Relaxed structures: ZrCo2Al

In ZrCo2Al, a fraction x of the Zr atoms was replaced by Sc. Every composition used one cell of 16 atoms with 4 of these sites, and the atoms and the lattice relaxed.

ZrCo2Al (Pm-3m), spin-polarized, relaxed in r2SCAN:
{"group": "Pm-3m", "cell": {"a": 6.073}, "sites": [["Al", "1b", 0.5, 0.5, 0.5], ["Al", "3c", 0, 0.5, 0.5], ["Co", "8g", 0.2594, 0.2594, 0.2594], ["Zr", "1a", 0, 0, 0], ["Zr", "3d", 0, 0, 0.5]]}

ZrCo2Al (Pm-3m), spin-polarized, relaxed in HSE12s (doubtful):
{"group": "Pm-3m", "cell": {"a": 6.294}, "sites": [["Al", "1b", 0.5, 0.5, 0.5], ["Al", "3c", 0, 0.5, 0.5], ["Co", "8g", 0.2577, 0.2577, 0.2577], ["Zr", "1a", 0, 0, 0], ["Zr", "3d", 0, 0, 0.5]]}

ZrCo2Al (Pm-3m), spin-polarized, relaxed in HSE06 (doubtful):
{"group": "Pm-3m", "cell": {"a": 6.209}, "sites": [["Al", "1b", 0.5, 0.5, 0.5], ["Al", "3c", 0, 0.5, 0.5], ["Co", "8g", 0.2571, 0.2571, 0.2571], ["Zr", "1a", 0, 0, 0], ["Zr", "3d", 0, 0, 0.5]]}

Zr3ScCo8Al4 (Pm-3m), spin-polarized, relaxed in PBEsol:
{"group": "Pm-3m", "cell": {"a": 5.981}, "sites": [["Al", "1b", 0.5, 0.5, 0.5], ["Al", "3c", 0, 0.5, 0.5], ["Co", "8g", 0.2606, 0.2606, 0.2606], ["Sc", "1a", 0, 0, 0], ["Zr", "3d", 0, 0, 0.5]]}

Zr3ScCo8Al4 (Pm-3m), spin-polarized, relaxed in HSE12s (doubtful):
{"group": "Pm-3m", "cell": {"a": 6.284}, "sites": [["Al", "1b", 0.5, 0.5, 0.5], ["Al", "3c", 0, 0.5, 0.5], ["Co", "8g", 0.2585, 0.2585, 0.2585], ["Sc", "1a", 0, 0, 0], ["Zr", "3d", 0, 0, 0.5]]}

Zr3ScCo8Al4 (Pm-3m), spin-polarized, relaxed in HSE06 (doubtful):
{"group": "Pm-3m", "cell": {"a": 6.199}, "sites": [["Al", "1b", 0.5, 0.5, 0.5], ["Al", "3c", 0, 0.5, 0.5], ["Co", "8g", 0.2583, 0.2583, 0.2583], ["Sc", "1a", 0, 0, 0], ["Zr", "3d", 0, 0, 0.5]]}

ZrScCo4Al2 (P4/mmm), spin-polarized, relaxed in PBEsol:
{"group": "P4/mmm", "cell": {"a": 5.935, "c": 5.995}, "sites": [["Al", "1c", 0.5, 0.5, 0], ["Al", "1d", 0.5, 0.5, 0.5], ["Al", "2f", 0, 0.5, 0], ["Co", "8r", 0.2591, 0.2591, 0.2404], ["Sc", "2e", 0, 0.5, 0.5], ["Zr", "1a", 0, 0, 0], ["Zr", "1b", 0, 0, 0.5]]}

ZrScCo4Al2 (P4/mmm), spin-polarized, relaxed in HSE12s (doubtful):
{"group": "P4/mmm", "cell": {"a": 6.301, "c": 6.27}, "sites": [["Al", "1c", 0.5, 0.5, 0], ["Al", "1d", 0.5, 0.5, 0.5], ["Al", "2f", 0, 0.5, 0], ["Co", "8r", 0.2585, 0.2585, 0.2408], ["Sc", "2e", 0, 0.5, 0.5], ["Zr", "1a", 0, 0, 0], ["Zr", "1b", 0, 0, 0.5]]}

ZrScCo4Al2 (P4/mmm), spin-polarized, relaxed in HSE06 (doubtful):
{"group": "P4/mmm", "cell": {"a": 6.205, "c": 6.195}, "sites": [["Al", "1c", 0.5, 0.5, 0], ["Al", "1d", 0.5, 0.5, 0.5], ["Al", "2f", 0, 0.5, 0], ["Co", "8r", 0.2581, 0.2581, 0.2406], ["Sc", "2e", 0, 0.5, 0.5], ["Zr", "1a", 0, 0, 0], ["Zr", "1b", 0, 0, 0.5]]}

ZrSc3Co8Al4 (Pm-3m), spin-polarized, relaxed in PBEsol:
{"group": "Pm-3m", "cell": {"a": 5.927}, "sites": [["Al", "1b", 0.5, 0.5, 0.5], ["Al", "3c", 0, 0.5, 0.5], ["Co", "8g", 0.2593, 0.2593, 0.2593], ["Sc", "3d", 0, 0, 0.5], ["Zr", "1a", 0, 0, 0]]}

ZrSc3Co8Al4 (Pm-3m), spin-polarized, relaxed in HSE12s (doubtful):
{"group": "Pm-3m", "cell": {"a": 6.29}, "sites": [["Al", "1b", 0.5, 0.5, 0.5], ["Al", "3c", 0, 0.5, 0.5], ["Co", "8g", 0.2592, 0.2592, 0.2592], ["Sc", "3d", 0, 0, 0.5], ["Zr", "1a", 0, 0, 0]]}

ZrSc3Co8Al4 (Pm-3m), spin-polarized, relaxed in HSE06 (doubtful):
{"group": "Pm-3m", "cell": {"a": 6.192}, "sites": [["Al", "1b", 0.5, 0.5, 0.5], ["Al", "3c", 0, 0.5, 0.5], ["Co", "8g", 0.2591, 0.2591, 0.2591], ["Sc", "3d", 0, 0, 0.5], ["Zr", "1a", 0, 0, 0]]}

ScCo2Al (Pm-3m), relaxed in PBEsol:
{"group": "Pm-3m", "cell": {"a": 5.903}, "sites": [["Al", "1b", 0.5, 0.5, 0.5], ["Al", "3c", 0, 0.5, 0.5], ["Co", "8g", 0.2608, 0.2608, 0.2608], ["Sc", "1a", 0, 0, 0], ["Sc", "3d", 0, 0, 0.5]]}

ScCo2Al (Pm-3m), relaxed in HSE12s:
{"group": "Pm-3m", "cell": {"a": 5.905}, "sites": [["Al", "1b", 0.5, 0.5, 0.5], ["Al", "3c", 0, 0.5, 0.5], ["Co", "8g", 0.26, 0.26, 0.26], ["Sc", "1a", 0, 0, 0], ["Sc", "3d", 0, 0, 0.5]]}

ScCo2Al (Pm-3m), relaxed in HSE06:
{"group": "Pm-3m", "cell": {"a": 5.914}, "sites": [["Al", "1b", 0.5, 0.5, 0.5], ["Al", "3c", 0, 0.5, 0.5], ["Co", "8g", 0.2603, 0.2603, 0.2603], ["Sc", "1a", 0, 0, 0], ["Sc", "3d", 0, 0, 0.5]]}
